Relaxed structures: TaIr2Ga

In TaIr2Ga, every Ta atom was replaced by Ti, Mo or W. Each began in the structure of TaIr2Ga, and the atoms and the lattice relaxed within its symmetry.

TaIr2Ga (P4/mmm), relaxed in BEEF-vdW (VASP):
{"group": "P4/mmm", "cell": {"a": 2.92, "c": 7.149}, "sites": [["Ga", "1d", 0.5, 0.5, 0.5], ["Ir", "2g", 0, 0, 0.2662], ["Ta", "1c", 0.5, 0.5, 0]]}

TiIr2Ga (P4/mmm), relaxed in BEEF-vdW (VASP):
{"group": "P4/mmm", "cell": {"a": 2.941, "c": 6.833}, "sites": [["Ga", "1d", 0.5, 0.5, 0.5], ["Ir", "2g", 0, 0, 0.2553], ["Ti", "1c", 0.5, 0.5, 0]]}

TiIr2Ga (P4/mmm), relaxed in r2SCAN (our DFT code):
{"group": "P4/mmm", "cell": {"a": 2.915, "c": 6.766}, "sites": [["Ga", "1d", 0.5, 0.5, 0.5], ["Ir", "2g", 0, 0, 0.2583], ["Ti", "1c", 0.5, 0.5, 0]]}

MoIr2Ga (P4/mmm), relaxed in BEEF-vdW (VASP):
{"group": "P4/mmm", "cell": {"a": 2.852, "c": 7.237}, "sites": [["Ga", "1d", 0.5, 0.5, 0.5], ["Ir", "2g", 0, 0, 0.2588], ["Mo", "1c", 0.5, 0.5, 0]]}

MoIr2Ga (P4/mmm), relaxed in r2SCAN (our DFT code):
{"group": "P4/mmm", "cell": {"a": 2.831, "c": 7.126}, "sites": [["Ga", "1d", 0.5, 0.5, 0.5], ["Ir", "2g", 0, 0, 0.2619], ["Mo", "1c", 0.5, 0.5, 0]]}

WIr2Ga (P4/mmm), relaxed in BEEF-vdW (VASP):
{"group": "P4/mmm", "cell": {"a": 2.851, "c": 7.289}, "sites": [["Ga", "1d", 0.5, 0.5, 0.5], ["Ir", "2g", 0, 0, 0.2577], ["W", "1c", 0.5, 0.5, 0]]}

WIr2Ga (P4/mmm), held on the lattice of TaIr2Ga, relaxed in PBEsol (our DFT code):
{"group": "P4/mmm", "cell": {"a": 2.881, "c": 7.056}, "sites": [["Ga", "1d", 0.5, 0.5, 0.5], ["Ir", "2g", 0, 0, 0.2615], ["W", "1c", 0.5, 0.5, 0]]}

WIr2Ga (P4/mmm), held on the lattice of TaIr2Ga, relaxed in BEEF-vdW (VASP):
{"group": "P4/mmm", "cell": {"a": 2.92, "c": 7.149}, "sites": [["Ga", "1d", 0.5, 0.5, 0.5], ["Ir", "2g", 0, 0, 0.2606], ["W", "1c", 0.5, 0.5, 0]]}

WIr2Ga (P4/mmm), held on the lattice of TaIr2Ga, relaxed in r2SCAN (our DFT code):
{"group": "P4/mmm", "cell": {"a": 2.895, "c": 7.062}, "sites": [["Ga", "1d", 0.5, 0.5, 0.5], ["Ir", "2g", 0, 0, 0.2632], ["W", "1c", 0.5, 0.5, 0]]}
